Relaxed structures: In3AlAs4

The Al and In atoms of In3AlAs4 were arranged in different patterns on the sites that they share. All patterns used one cell of 16 atoms with 8 of these sites, and the atoms and the lattice relaxed.

In3AlAs4 (P1), Cm order with 42% unlike pairs, relaxed in PBE (VASP):
16
Lattice="7.119 2.1447 0.0025 0.001 8.5754 -0.0003 -1.289 -4.2881 7.3286" pbc="T T T"
In 0.627 2.145 1.331
In 0.627 6.432 1.331
As 3.274 2.144 1.719
As 3.274 6.432 1.719
In 3.884 0 3.211
In 3.884 4.288 3.211
As -0.609 2.143 3.671
As -0.608 6.431 3.671
In 0.039 0 5.083
In 0.04 4.287 5.083
As 2.664 0 5.63
As 2.665 4.287 5.63
Al 3.234 -2.144 6.875
Al 3.234 2.144 6.875
As 5.683 -2.143 7.299
As 5.683 2.145 7.299

In3AlAs4 (Cm), Cm order with 46% unlike pairs, relaxed in PBE (VASP):
{"group": "Cm", "cell": {"a": 14.871, "b": 8.581, "c": 7.434, "beta": 109.53}, "sites": [["Al", "2a", 0.0603, 0, 0.3711], ["Al", "2a", 0.3143, 0.5, 0.8822], ["As", "2a", 0.2397, 0, 0.4873], ["As", "2a", 0.2547, 0.5, 0.5261], ["As", "2a", 0.4943, 0.5, 0.0138], ["As", "2a", 0.4996, 0, 0.9985], ["As", "4b", 0.0026, 0.2377, 0.4951], ["As", "4b", 0.2524, 0.2617, 0.9959], ["In", "2a", 0.0645, 0.5, 0.3805], ["In", "2a", 0.3098, 0, 0.8703], ["In", "4b", 0.0621, 0.2459, 0.8756], ["In", "4b", 0.3123, 0.2534, 0.3762]]}

In3AlAs4 (Cc), relaxed in PBE (VASP):
{"group": "Cc", "cell": {"a": 14.873, "b": 8.588, "c": 7.427, "beta": 109.41}, "sites": [["Al", "4a", 0.4372, 0.3782, 0.8761], ["As", "4a", 0.1157, 0.1249, 0.4929], ["As", "4a", 0.1255, 0.3746, 0.0044], ["As", "4a", 0.3763, 0.1365, 0.9896], ["As", "4a", 0.3811, 0.3875, 0.5163], ["In", "4a", 0.1856, 0.1246, 0.8715], ["In", "4a", 0.19, 0.3747, 0.3823], ["In", "4a", 0.4366, 0.129, 0.3746]]}

In3AlAs4 (Pm), relaxed in PBE (VASP):
{"group": "Pm", "cell": {"a": 7.443, "b": 4.288, "c": 7.444, "beta": 109.53}, "sites": [["Al", "1a", 0.6238, 0, 0.8749], ["As", "1a", 0.5045, 0, 0.5164], ["As", "1a", 0.9824, 0, 0.9945], ["As", "1b", 0.5094, 0.5, 0.9895], ["As", "1b", 0.9991, 0.5, 0.5], ["In", "1a", 0.1249, 0, 0.3739], ["In", "1b", 0.1251, 0.5, 0.8761], ["In", "1b", 0.623, 0.5, 0.3738]]}
